Relaxed structures: Cs2TiGe3O9

One point defect at a time was put into Cs2TiGe3O9: O vacancy (next to 2 Ge); Ge vacancy. The perfect cell has 30 atoms. Its lattice was held, and the atoms relaxed.

Cs2TiGe3O9 (P63/m), relaxed in PBE (VASP):
{"group": "P6_3/m", "cell": {"a": 7.318, "c": 10.549}, "sites": [["Cs", "4f", "1/3", "2/3", 0.0587], ["Ge", "6h", 0.1425, 0.3695, 0.75], ["O", "6h", 0.0703, 0.5744, 0.75], ["O", "12i", 0.0381, 0.2386, 0.6072], ["Ti", "2b", 0, 0, 0]]}

A neutral O vacancy (next to 2 Ge) in Cs2TiGe3O9 (P63/m), 30-atom cell, relaxed in PBE (VASP):
29
Lattice="7.3181 0 0 -3.6591 6.3377 0 0 0 10.549" pbc="T T T"
Cs 0.029 4.236 0.66
O 5.738 0.282 1.124
O 1.067 1.258 1.108
O 4.237 4.836 1.126
O 3.404 0.458 2.637
Ge 5.168 0.929 2.637
Ge 1.894 1.432 2.637
O 5.254 2.727 2.637
O 2.36 3.195 2.637
Ge 3.963 4.011 2.637
O 4.237 4.836 4.149
O 5.738 0.282 4.151
O 1.067 1.258 4.166
Cs 0.029 4.236 4.614
Ti -3.637 6.337 5.308
Cs 3.59 2.03 5.9
O -0.598 1.616 6.419
O 2.614 5.116 6.396
O -2.087 5.949 6.447
Ge -0.368 2.518 7.912
O 1.327 3.18 7.912
Ge 1.773 4.941 7.912
Ge -1.445 5.155 7.912
O 0.26 5.897 7.912
O -0.598 1.616 9.404
O 2.614 5.116 9.428
O -2.087 5.949 9.377
Cs 3.59 2.03 9.924
Ti -3.637 6.337 10.516

A neutral Ge vacancy in Cs2TiGe3O9 (P63/m), 30-atom cell, spin-polarized, relaxed in PBE (VASP):
29
Lattice="7.3181 0 0 -3.6591 6.3377 0 0 0 10.549" pbc="T T T"
O -2.686 4.964 0.505
Cs 0.094 4.082 0.724
O 5.721 0.068 1.168
O 0.955 1.172 1.19
O 3.334 0.122 2.637
Ge 5.045 0.782 2.637
Ge 1.955 1.287 2.637
O 4.988 2.534 2.637
O 2.672 2.911 2.637
O 5.721 0.068 4.106
O 0.955 1.172 4.084
Cs 0.094 4.082 4.55
O -2.686 4.964 4.769
Ti 7.186 0.099 5.303
Cs 3.651 2.266 5.723
O -0.679 1.604 6.412
O 2.6 5.11 6.424
O -2.069 6.289 6.454
Ge -0.386 2.438 7.912
O 1.233 3.19 7.912
O -1.651 3.741 7.912
Ge 1.729 4.936 7.912
Ge -1.477 5.516 7.912
O 0.268 5.966 7.912
O -0.679 1.604 9.412
O 2.6 5.11 9.399
O -2.069 6.289 9.37
Cs 3.651 2.266 10.101
Ti 7.186 0.099 10.521
